Crystal record: KCuCl2 (I-42d)

KCuCl2 was modelled from KCuH2 (I-42d) by replacing H by Cl.

We optimised the atoms and lattice with plane-wave HSE06 in our DFT code, keeping the symmetry. For comparison we relaxed it with r2SCAN (our DFT code) and the hybrid HSE12+SOC (our DFT code).

Computing times, on virtual CPUs of a shared AMD EPYC server
Method | k-points | One run
HSE06 (our DFT code) | 5×5×5 | 73 s on 4 CPUs
r2SCAN (our DFT code) | 5×5×5 | 49 s on 1 CPU
MS1 (VASP) | 5×5×5 | not given
mBJ (VASP) | 5×5×5 | not given
HSE12+SOC (our DFT code) | 3×3×3 | 3.9 min on 2 CPUs
One run is the wall time to compute the 8-atom cell from scratch, at fixed geometry with those k-points, plus any analysis of its bands, orbitals and charges, which differs between methods. Semilocal runs correct the energies, forces and stresses of HSE12+SOC (our DFT code) for a coarse k-mesh, and a single run's time leaves them out.

The cell's proportions changed by 30% as it relaxed. HSE12 is a refit of the screened hybrid HSE06, with more exact exchange.

Property | Method and value
Band gap (eV) | HSE06 gives 3.00, r2SCAN gives 1.81, HSE12+SOC gives 3.52
Formation energy (eV/atom) | HSE06 gives −1.340, r2SCAN gives −1.372
Volume per atom (Å³) | HSE06 gives 25.54, r2SCAN gives 23.98, HSE12+SOC gives 25.46
Harmonic-mean electron mass (m_e) | r2SCAN gives 0.393, HSE12+SOC gives 0.396
Harmonic-mean hole mass (m_e) | r2SCAN gives 2.12, HSE12+SOC gives 2.02

In HSE06 the gap is direct. mBJ in the program VASP disagrees on the harmonic-mean hole mass, giving 3.54 m_e. PBEsol+D3(BJ) in the program Quantum ESPRESSO disagrees on the volume per atom, giving 21.56 Å³.

At 0 K, HSE06 finds no imaginary vibration at the zone centre, though the machine-learned potential PET-MAD-S 1.6+D3(BJ) finds it unstable, with imaginary vibration in a supercell of 64 atoms (down to 33i cm⁻¹).

The crystal is tetragonal (I-42d). Its primitive cell in extended XYZ format, in Å:
8
Lattice="-3.5496 3.5496 4.0541 3.5496 -3.5496 4.0541 3.5496 3.5496 -4.0541" pbc="T T T"
Cl 2.362 1.775 1.014
Cl 1.775 4.737 -1.014
Cl 1.187 1.775 5.068
Cl 1.775 -1.187 3.041
K 0 0 0
K 0 3.55 2.027
Cu 0 0 4.054
Cu 3.55 0 2.027

Cu has 4 Cl at 2.36 Å.